Computed properties of ZrTiSi2 (Pmmm)

The starting structure is that of TiSi (Pmm2), with half of the Ti replaced by Zr in one ordered arrangement.

Structure relaxed by PBEsol in the program GPAW. Relaxed separately: the machine-learned potential PET-OMat-S.

Computing times, on virtual CPUs of a shared Intel Xeon (Granite Rapids) server
Method | k-points | One run
PBEsol (GPAW) | 9×9×8 | 3.9 min on 1 CPU
r2SCAN (VASP) | 9×9×8 | not given
PET-OMat-S | n/a | under 1 s on 1 CPU
One run is the wall time to compute the 4-atom cell from scratch, at fixed geometry with those k-points, plus any analysis of its bands, orbitals and charges, which differs between methods.

A machine-learned potential finds that this structure, once disturbed, distorts and gains at least 301 meV per atom. The density of states is a broadened average over interpolated bands, and can be 20% or more from the value at the Fermi level itself. The Fermi velocity is from interpolated bands, which at times puts it 10 to 20% too low. The k-mesh alone can make changes of about 3% in the density of states, so its trend here is hardly resolved. A review of the runs doubts the density of states and mean Fermi velocity, as the k-mesh, or the interpolation on it, may be too coarse.

{"space_group": "Pmmm (No. 47)", "abc_angstrom": [3.763, 3.862, 4.354], "angles": [90, 90, 90], "sites": [["Si", "1g", 0, 0.5, 0.5], ["Si", "1f", 0.5, 0.5, 0], ["Ti", "1d", 0.5, 0, 0.5], ["Zr", "1a", 0, 0, 0]]}

At 0 K, PBEsol finds no imaginary vibration at the zone centre, though PET-OMat-S finds it unstable, with imaginary vibration at the zone centre (down to 79i cm⁻¹).

Property | Method and value
Formation energy (eV/atom) | PBEsol gives −0.603, PET-OMat-S gives −0.514
Volume per atom (Å³) | PBEsol gives 15.81, PET-OMat-S gives 16.48
Bulk modulus (GPa) | PBEsol gives 134, PET-OMat-S gives 115
Density of states at E_F (states/eV per atom) | PBEsol gives 0.51
Shear modulus (GPa) | PBEsol gives 51, PET-OMat-S gives 34
Debye temperature from elasticity (K) | PBEsol gives 419, PET-OMat-S gives 347
Highest phonon at Γ (cm⁻¹) | PBEsol gives 374, PET-OMat-S gives 372
Mean Fermi velocity (10⁵ m/s) | PBEsol gives 4.7

It has no band gap in PBEsol, and the states at the Fermi level are mainly Ti d and Zr d.